Computed properties of K4InBr5 (I4/m)

The starting structure is a calculated one, made by putting other elements into a structure from the Materials Project or the Crystallography Open Database and relaxing it with the learned potential PET-OMat.

VASP relaxed the cell in HSE06, with PBE PAW potentials (K_sv, Br, In_d), a 450 eV cutoff, Gaussian smearing of 0.02 eV, 25% exact exchange screened at 0.2 1/Å, and energies, forces and stresses corrected to twice the k-points along each axis by r2SCAN's change. A copy was also relaxed with r2SCAN (VASP) and the machine-learned potential PET-OMAD-S.

Computing times, on virtual CPUs of a shared Intel Xeon server
Method | k-points | One run
HSE06 (VASP) | 3×3×3 | 8.9 min on 12 CPUs
r2SCAN (VASP) | 4×4×4 | 2.5 min on 2 CPUs
SCAN+rVV10 (VASP) | 4×4×4 | 7.8 min on 1 CPU
r2SCAN+D3(BJ) (VASP) | 4×4×4 | 7.2 min on 1 CPU
HSE12s (VASP) | 3×3×3 | 3.2 min on 16 CPUs
PET-OMAD-S | n/a | under 1 s on 1 CPU
One run is the wall time to compute the 10-atom cell from scratch, at fixed geometry with those k-points, plus any analysis of its bands, orbitals and charges, which differs between methods. Semilocal runs correct the energies, forces and stresses of HSE06 (VASP) for a coarse k-mesh, and a single run's time leaves them out.

The formation energy's elemental references include the Br2 molecule. The HSE06 k-mesh is coarse, which can put its gap about 0.05 eV off.

Property | HSE06 | r2SCAN | PET-OMAD-S
Band gap (eV) | 3.77 | 3.30 | n/a
Formation energy (eV/atom) | −1.692 | −1.825 | −1.607
Volume per atom (Å³) | 37.21 | 36.19 | 34.92
Bulk modulus (GPa) | n/a | n/a | 16
Harmonic-mean electron mass (m_e) | n/a | 0.520 | n/a
Harmonic-mean hole mass (m_e) | n/a | 0.79 | n/a

In HSE06 the gap is nearly direct.

At 0 K, PET-OMAD-S finds no imaginary vibration in a supercell of 80 atoms.

data_K4InBr5
_symmetry_space_group_name_H-M 'I4/m'
_symmetry_Int_Tables_number 87
_cell_length_a 10.565
_cell_length_b 10.565
_cell_length_c 6.667
_cell_angle_alpha 90
_cell_angle_beta 90
_cell_angle_gamma 90
loop_
_atom_site_label
_atom_site_fract_x
_atom_site_fract_y
_atom_site_fract_z
K1 0.2004 0.3986 0
Br1 0 0 0.5
Br2 0.3018 0.1003 0
In1 0 0 0